Nb5VPt2 (P-4m2)

This crystal was built from Nb3Pt (Pm-3n) by replacing 16.7% of the Nb by V in an ordered pattern.

PBEsol: plane-wave DFT (VASP), gave the structure
SevenNet-0: machine-learned potential, relaxed for itself
SCAN: meta-GGA DFT (VASP), at the PBEsol geometry

Computing times, on virtual CPUs of a shared server
Method | k-points | One run
PBEsol (VASP) | 7×7×7 | 4.7 min on 2 CPUs
SCAN (VASP) | 7×7×7 | 8.8 min on 6 CPUs
SevenNet-0 | n/a | under 1 s on 1 CPU
One run is the wall time to compute the 8-atom cell from scratch, at fixed geometry with those k-points, plus any analysis of its bands, orbitals and charges, which differs between methods.

The density of states is a broadened average over interpolated bands, and can be 20% or more from the value at the Fermi level itself. The orbitals' densities at the program's own Fermi level add up to more than the PBEsol density of states. Two such values in three are over 10% too low, and some by half. The spins were started parallel, and another order may lie lower.

data_Nb5VPt2
_symmetry_space_group_name_H-M 'P-4m2'
_symmetry_Int_Tables_number 115
_cell_length_a 5.09
_cell_length_b 5.09
_cell_length_c 5.046
_cell_angle_alpha 90
_cell_angle_beta 90
_cell_angle_gamma 90
loop_
_atom_site_label
_atom_site_fract_x
_atom_site_fract_y
_atom_site_fract_z
V1 0 0 0
Nb1 0 0 0.5
Nb2 0.5 0.2493 0.247
Pt1 0 0.5 0.2468

At 0 K, SevenNet-0 finds no imaginary vibration in a supercell of 64 atoms. Its PBEsol energy of mixing from Nb3Pt and V3Pt in the Pm-3n structure is +26 meV/atom.

Property | Method and value
Formation energy (eV/atom) | PBEsol gives −0.405, SevenNet-0 gives −0.354
Spin moment per atom (μB) | PBEsol gives 0.05, SCAN gives 0.08
Volume per atom (Å³) | PBEsol gives 16.34, SevenNet-0 gives 17.14
Bulk modulus (GPa) | SevenNet-0 gives 198
Density of states within 0.4 eV of E_F (states/eV per atom) | PBEsol gives 1.07, SCAN gives 0.88

It has no band gap in PBEsol, and the states at the Fermi level are mainly Nb d and V d.